Relaxed structures: ScGaN2

In ScGaN2, every Sc atom was replaced by Y or In. Each began in the structure of ScGaN2, and the atoms and the lattice relaxed within its symmetry.

ScGaN2 (P2/m), relaxed in OFR2 (VASP):
{"group": "P2/m", "cell": {"a": 5.314, "b": 3.099, "c": 7.589, "beta": 91.13}, "sites": [["Ga", "1e", 0.5, 0.5, 0], ["Ga", "2m", 0.3308, 0, 0.3281], ["N", "1c", 0, 0, 0.5], ["N", "1h", 0.5, 0.5, 0.5], ["N", "2m", 0.3447, 0, 0.8375], ["N", "2n", 0.1757, 0.5, 0.17], ["Sc", "1a", 0, 0, 0], ["Sc", "2n", 0.1767, 0.5, 0.6637]]}

ScGaN2 (P2/m), relaxed in r2SCAN0 (our DFT code):
{"group": "P2/m", "cell": {"a": 5.296, "b": 3.08, "c": 7.544, "beta": 90.86}, "sites": [["Ga", "1e", 0.5, 0.5, 0], ["Ga", "2m", 0.3324, 0, 0.3277], ["N", "1c", 0, 0, 0.5], ["N", "1h", 0.5, 0.5, 0.5], ["N", "2m", 0.3458, 0, 0.8374], ["N", "2n", 0.1771, 0.5, 0.17], ["Sc", "1a", 0, 0, 0], ["Sc", "2n", 0.176, 0.5, 0.6634]]}

YGaN2 (P2/m), unstable to distortion according to a learned potential, relaxed in PBEsol (our DFT code):
{"group": "P2/m", "cell": {"a": 5.592, "b": 3.237, "c": 7.974, "beta": 92.26}, "sites": [["Ga", "1e", 0.5, 0.5, 0], ["Ga", "2m", 0.3293, 0, 0.3213], ["N", "1c", 0, 0, 0.5], ["N", "1h", 0.5, 0.5, 0.5], ["N", "2m", 0.3565, 0, 0.8451], ["N", "2n", 0.1872, 0.5, 0.1755], ["Y", "1a", 0, 0, 0], ["Y", "2n", 0.1874, 0.5, 0.662]]}

YGaN2 (P2/m), unstable to distortion according to a learned potential, relaxed in OFR2 (VASP):
{"group": "P2/m", "cell": {"a": 5.594, "b": 3.244, "c": 7.985, "beta": 92.13}, "sites": [["Ga", "1e", 0.5, 0.5, 0], ["Ga", "2m", 0.3295, 0, 0.321], ["N", "1c", 0, 0, 0.5], ["N", "1h", 0.5, 0.5, 0.5], ["N", "2m", 0.3573, 0, 0.8448], ["N", "2n", 0.1871, 0.5, 0.1752], ["Y", "1a", 0, 0, 0], ["Y", "2n", 0.187, 0.5, 0.6618]]}

YGaN2 (P2/m), unstable to distortion according to a learned potential, relaxed in r2SCAN0 (our DFT code):
{"group": "P2/m", "cell": {"a": 5.601, "b": 3.23, "c": 7.937, "beta": 91.46}, "sites": [["Ga", "1e", 0.5, 0.5, 0], ["Ga", "2m", 0.3361, 0, 0.3173], ["N", "1c", 0, 0, 0.5], ["N", "1h", 0.5, 0.5, 0.5], ["N", "2m", 0.3597, 0, 0.8441], ["N", "2n", 0.1915, 0.5, 0.174], ["Y", "1a", 0, 0, 0], ["Y", "2n", 0.1841, 0.5, 0.6599]]}

YGaN2 (P2/m), unstable to distortion according to a learned potential, relaxed in HSE06 (our DFT code):
{"group": "P2/m", "cell": {"a": 5.612, "b": 3.241, "c": 7.965, "beta": 91.63}, "sites": [["Ga", "1e", 0.5, 0.5, 0], ["Ga", "2m", 0.3347, 0, 0.3179], ["N", "1c", 0, 0, 0.5], ["N", "1h", 0.5, 0.5, 0.5], ["N", "2m", 0.3585, 0, 0.8439], ["N", "2n", 0.1897, 0.5, 0.1739], ["Y", "1a", 0, 0, 0], ["Y", "2n", 0.1849, 0.5, 0.66]]}

InGaN2 (P2/m), unstable to distortion according to a learned potential, relaxed in r2SCAN (our DFT code):
{"group": "P2/m", "cell": {"a": 5.484, "b": 3.141, "c": 7.699, "beta": 90.03}, "sites": [["Ga", "1e", 0.5, 0.5, 0], ["Ga", "2m", 0.3405, 0, 0.6724], ["In", "1a", 0, 0, 0], ["In", "2n", 0.1698, 0.5, 0.3356], ["N", "1c", 0, 0, 0.5], ["N", "1h", 0.5, 0.5, 0.5], ["N", "2m", 0.3529, 0, 0.1593], ["N", "2n", 0.1918, 0.5, 0.8272]]}

InGaN2 (P2/m), unstable to distortion according to a learned potential, relaxed in PBEsol (our DFT code):
{"group": "P2/m", "cell": {"a": 5.478, "b": 3.139, "c": 7.693, "beta": 90.05}, "sites": [["Ga", "1e", 0.5, 0.5, 0], ["Ga", "2m", 0.3398, 0, 0.6715], ["In", "1a", 0, 0, 0], ["In", "2n", 0.1698, 0.5, 0.3351], ["N", "1c", 0, 0, 0.5], ["N", "1h", 0.5, 0.5, 0.5], ["N", "2m", 0.3528, 0, 0.1591], ["N", "2n", 0.1927, 0.5, 0.8269]]}

InGaN2 (P2/m), unstable to distortion according to a learned potential, relaxed in OFR2 (VASP):
{"group": "P2/m", "cell": {"a": 5.486, "b": 3.145, "c": 7.706, "beta": 90.04}, "sites": [["Ga", "1e", 0.5, 0.5, 0], ["Ga", "2m", 0.3398, 0, 0.6716], ["In", "1a", 0, 0, 0], ["In", "2n", 0.1698, 0.5, 0.3351], ["N", "1c", 0, 0, 0.5], ["N", "1h", 0.5, 0.5, 0.5], ["N", "2m", 0.3532, 0, 0.1591], ["N", "2n", 0.1925, 0.5, 0.827]]}

InGaN2 (P2/m), unstable to distortion according to a learned potential, relaxed in r2SCAN0 (our DFT code):
{"group": "P2/m", "cell": {"a": 5.437, "b": 3.114, "c": 7.634, "beta": 90.0}, "sites": [["Ga", "1e", 0.5, 0.5, 0], ["Ga", "2m", 0.3403, 0, 0.3278], ["In", "1a", 0, 0, 0], ["In", "2n", 0.1698, 0.5, 0.6644], ["N", "1c", 0, 0, 0.5], ["N", "1h", 0.5, 0.5, 0.5], ["N", "2m", 0.3527, 0, 0.8406], ["N", "2n", 0.1906, 0.5, 0.1728]]}

InGaN2 (P2/m), unstable to distortion according to a learned potential, relaxed in HSE06 (our DFT code):
{"group": "P2/m", "cell": {"a": 5.466, "b": 3.131, "c": 7.677, "beta": 90.0}, "sites": [["Ga", "1e", 0.5, 0.5, 0], ["Ga", "2m", 0.3401, 0, 0.6722], ["In", "1a", 0, 0, 0], ["In", "2n", 0.1699, 0.5, 0.3357], ["N", "1c", 0, 0, 0.5], ["N", "1h", 0.5, 0.5, 0.5], ["N", "2m", 0.3523, 0, 0.1594], ["N", "2n", 0.191, 0.5, 0.8272]]}

YGaN2 (P2/m), held on the lattice of ScGaN2, relaxed in r2SCAN (our DFT code):
{"group": "P2/m", "cell": {"a": 5.323, "b": 3.098, "c": 7.59, "beta": 91.01}, "sites": [["Ga", "1e", 0.5, 0.5, 0], ["Ga", "2m", 0.3317, 0, 0.328], ["N", "1c", 0, 0, 0.5], ["N", "1h", 0.5, 0.5, 0.5], ["N", "2m", 0.3615, 0, 0.8445], ["N", "2n", 0.1932, 0.5, 0.1762], ["Y", "1a", 0, 0, 0], ["Y", "2n", 0.1814, 0.5, 0.6674]]}

YGaN2 (P2/m), held on the lattice of ScGaN2, relaxed in PBEsol (our DFT code):
{"group": "P2/m", "cell": {"a": 5.3, "b": 3.09, "c": 7.569, "beta": 91.19}, "sites": [["Ga", "1e", 0.5, 0.5, 0], ["Ga", "2m", 0.33, 0, 0.3293], ["N", "1c", 0, 0, 0.5], ["N", "1h", 0.5, 0.5, 0.5], ["N", "2m", 0.3604, 0, 0.8445], ["N", "2n", 0.192, 0.5, 0.1762], ["Y", "1a", 0, 0, 0], ["Y", "2n", 0.1824, 0.5, 0.6681]]}

YGaN2 (P2/m), held on the lattice of ScGaN2, relaxed in OFR2 (VASP):
{"group": "P2/m", "cell": {"a": 5.314, "b": 3.099, "c": 7.589, "beta": 91.13}, "sites": [["Ga", "1e", 0.5, 0.5, 0], ["Ga", "2m", 0.3305, 0, 0.3287], ["N", "1c", 0, 0, 0.5], ["N", "1h", 0.5, 0.5, 0.5], ["N", "2m", 0.3605, 0, 0.8443], ["N", "2n", 0.1918, 0.5, 0.176], ["Y", "1a", 0, 0, 0], ["Y", "2n", 0.182, 0.5, 0.6676]]}

YGaN2 (P2/m), held on the lattice of ScGaN2, relaxed in r2SCAN0 (our DFT code):
{"group": "P2/m", "cell": {"a": 5.296, "b": 3.08, "c": 7.544, "beta": 90.87}, "sites": [["Ga", "1e", 0.5, 0.5, 0], ["Ga", "2m", 0.3326, 0, 0.328], ["N", "1c", 0, 0, 0.5], ["N", "1h", 0.5, 0.5, 0.5], ["N", "2m", 0.362, 0, 0.8443], ["N", "2n", 0.1938, 0.5, 0.176], ["Y", "1a", 0, 0, 0], ["Y", "2n", 0.1806, 0.5, 0.6674]]}

YGaN2 (P2/m), held on the lattice of ScGaN2, relaxed in HSE06 (our DFT code):
{"group": "P2/m", "cell": {"a": 5.313, "b": 3.091, "c": 7.572, "beta": 90.94}, "sites": [["Ga", "1e", 0.5, 0.5, 0], ["Ga", "2m", 0.3319, 0, 0.328], ["N", "1c", 0, 0, 0.5], ["N", "1h", 0.5, 0.5, 0.5], ["N", "2m", 0.3609, 0, 0.8441], ["N", "2n", 0.1925, 0.5, 0.1758], ["Y", "1a", 0, 0, 0], ["Y", "2n", 0.1811, 0.5, 0.6672]]}
